Relaxed structures: PtCu3

Superlattices of PtCu3 and PtAg3 were built with (111) interfaces. Each has n planes of Cu and then n of Ag, and n was varied. Each stands free: its atoms and lattice relaxed, so the two kinds of layer share one in-plane lattice. The two pure crystals are given unstrained, in the same structure.

PtCu3 (Pm-3m), relaxed in r2SCAN (VASP):
{"group": "Pm-3m", "cell": {"a": 3.689}, "sites": [["Cu", "3c", 0, 0.5, 0.5], ["Pt", "1a", 0, 0, 0]]}

Pt2Cu3Ag3 (R-3m), 1 + 1 superlattice, relaxed in PBEsol (Quantum ESPRESSO):
{"group": "R-3m", "cell": {"a": 5.481, "c": 13.231}, "sites": [["Ag", "9e", 0, 0.5, 0], ["Cu", "9d", 0, 0.5, 0.5], ["Pt", "3a", 0, 0, 0], ["Pt", "3b", 0, 0, 0.5]]}

Pt2Cu3Ag3 (R-3m), 2 + 2 superlattice, relaxed in r2SCAN (VASP):
{"group": "R-3m", "cell": {"a": 5.546, "c": 26.522}, "sites": [["Ag", "18h", 0.0024, 0.5012, 0.3784], ["Cu", "18h", 0.0163, 0.5082, 0.1278], ["Pt", "6c", 0, 0, 0.1327], ["Pt", "6c", 0, 0, 0.3808]]}

Pt2Cu3Ag3 (R-3m), 2 + 2 superlattice, relaxed in PBEsol (Quantum ESPRESSO):
{"group": "R-3m", "cell": {"a": 5.491, "c": 26.302}, "sites": [["Ag", "18h", 0.0023, 0.5011, 0.8781], ["Cu", "18h", 0.0141, 0.507, 0.6276], ["Pt", "6c", 0, 0, 0.1197], ["Pt", "6c", 0, 0, 0.368]]}
